Magnetic moments of Co11GeSi4 (Pm-3m)

The starting structure is that of Fe11Si5 (Pm-3m), with Fe replaced by Co, and the Si on one of its sites replaced by Ge.

VASP relaxed the atoms and the lattice in PBE, with PBE PAW potentials (Si, Co, Ge_d), a 520 eV cutoff, Gaussian smearing of 0.1 eV and 5×5×5 k-points along the computed cell's own vectors. The spins are collinear and spin–orbit coupling is left out, so no moment has an orbital part. An atom's moment is the part within a sphere round it, so the atoms' moments needn't add up to the cell's. In a test, such moments on V to Ni lay typically 0.2 to 0.4 μB from measured ordered moments. In a test, a search of spin orders like the one below ended with antiparallel spins for three in four known antiferromagnets, and with parallel ones for seven in eight ferromagnets.

Computing times, on virtual CPUs of a shared server
Method | k-points | Work | Runs | Total CPU time
PBE (VASP) | 5×5×5 | 1 cell of 16 atoms, relaxed | 4 | 40 min
A total includes any relaxation, mostly from another method's geometry, and further runs for band edges, spin states, other properties or references, whose cells and meshes can differ.

The PBE formation energy is against the pure elements, each relaxed by the same method, and has no fitted corrections. In a test on known compounds, such values lay typically 0.05 eV per atom from measured enthalpies, and over 0.18 in one case of ten. It doesn't show whether the crystal is stable against other compounds.

Net spin moment of the 16-atom cell: PBE gives 12.14 μB
Formation energy: PBE gives −0.241 eV/atom
Volume: PBE gives 10.98 Å³ per atom

In PBE the state given has parallel spins, and no gap or one of under 0.1 eV. Its spins started with sizes of 2.5 μB on Co. The crystal was first relaxed from a start with parallel spins, and two other patterns of signs were then tried at that geometry. The first state is the one given. The nearest other had antiparallel spins that don't cancel, with a net moment of 1.30 μB for this cell, and lay 111 meV per atom of Co above it. An order that wasn't tried may lie lower. The relaxation kept the symmetry of the atoms and their starting spins. Any distortions of under 0.02 Å were then averaged out.

The crystal is cubic (Pm-3m). Its 16-atom cell in POSCAR format:
Co11GeSi4
1.0
5.6014 0 0
0 5.6014 0
0 0 5.6014
Si Co Ge
4 11 1
Direct
0 0.5 0.5
0.5 0 0.5
0.5 0.5 0
0 0 0
0.2511 0.7489 0.7489
0.7489 0.2511 0.7489
0.7489 0.7489 0.7489
0.5 0 0
0 0 0.5
0 0.5 0
0.7489 0.7489 0.2511
0.7489 0.2511 0.2511
0.2511 0.2511 0.7489
0.2511 0.7489 0.2511
0.2511 0.2511 0.2511
0.5 0.5 0.5

Spin moments in μB, in the same order of atoms:
PBE: −0.01 −0.01 −0.01 −0.01 1.04 1.04 1.04 1.38 1.38 1.38 1.04 1.04 1.04 1.04 1.04 −0.02